Relaxed structures: Nb4VN5

Biaxial strain was applied to Nb4VN5 in the (0001) plane. Positive strain is tensile. The atoms and the rest of the lattice relaxed, so that the only stress is the imposed one.

Nb4VN5 (P-6m2), -2% biaxial strain in the (0001) plane, relaxed in PBEsol (VASP):
{"group": "P-6m2", "cell": {"a": 2.841, "c": 14.156}, "sites": [["N", "1c", "1/3", "2/3", 0], ["N", "2h", "1/3", "2/3", 0.2041], ["N", "2h", "1/3", "2/3", 0.4091], ["Nb", "2i", "2/3", "1/3", 0.1021], ["Nb", "2i", "2/3", "1/3", 0.3066], ["V", "1f", "2/3", "1/3", 0.5]]}

Nb4VN5 (P-6m2), -1% biaxial strain in the (0001) plane, relaxed in PBEsol (VASP):
{"group": "P-6m2", "cell": {"a": 2.87, "c": 14.099}, "sites": [["N", "1c", "1/3", "2/3", 0], ["N", "2h", "1/3", "2/3", 0.204], ["N", "2h", "1/3", "2/3", 0.4087], ["Nb", "2i", "2/3", "1/3", 0.1021], ["Nb", "2i", "2/3", "1/3", 0.3065], ["V", "1f", "2/3", "1/3", 0.5]]}

Nb4VN5 (P-6m2), +1% biaxial strain in the (0001) plane, relaxed in PBEsol (VASP):
{"group": "P-6m2", "cell": {"a": 2.928, "c": 13.996}, "sites": [["N", "1c", "1/3", "2/3", 0], ["N", "2h", "1/3", "2/3", 0.2038], ["N", "2h", "1/3", "2/3", 0.4079], ["Nb", "2i", "2/3", "1/3", 0.102], ["Nb", "2i", "2/3", "1/3", 0.3063], ["V", "1f", "2/3", "1/3", 0.5]]}

Nb4VN5 (P-6m2), +2% biaxial strain in the (0001) plane, relaxed in PBEsol (VASP):
{"group": "P-6m2", "cell": {"a": 2.957, "c": 13.951}, "sites": [["N", "1c", "1/3", "2/3", 0], ["N", "2h", "1/3", "2/3", 0.2037], ["N", "2h", "1/3", "2/3", 0.4075], ["Nb", "2i", "2/3", "1/3", 0.102], ["Nb", "2i", "2/3", "1/3", 0.3063], ["V", "1f", "2/3", "1/3", 0.5]]}

Nb4VN5 (P-6m2), +2% biaxial strain in the (0001) plane, other dimensions held, relaxed in PBEsol (VASP):
{"group": "P-6m2", "cell": {"a": 2.957, "c": 14.046}, "sites": [["N", "1c", "1/3", "2/3", 0], ["N", "2h", "1/3", "2/3", 0.2037], ["N", "2h", "1/3", "2/3", 0.4075], ["Nb", "2i", "2/3", "1/3", 0.102], ["Nb", "2i", "2/3", "1/3", 0.3062], ["V", "1f", "2/3", "1/3", 0.5]]}
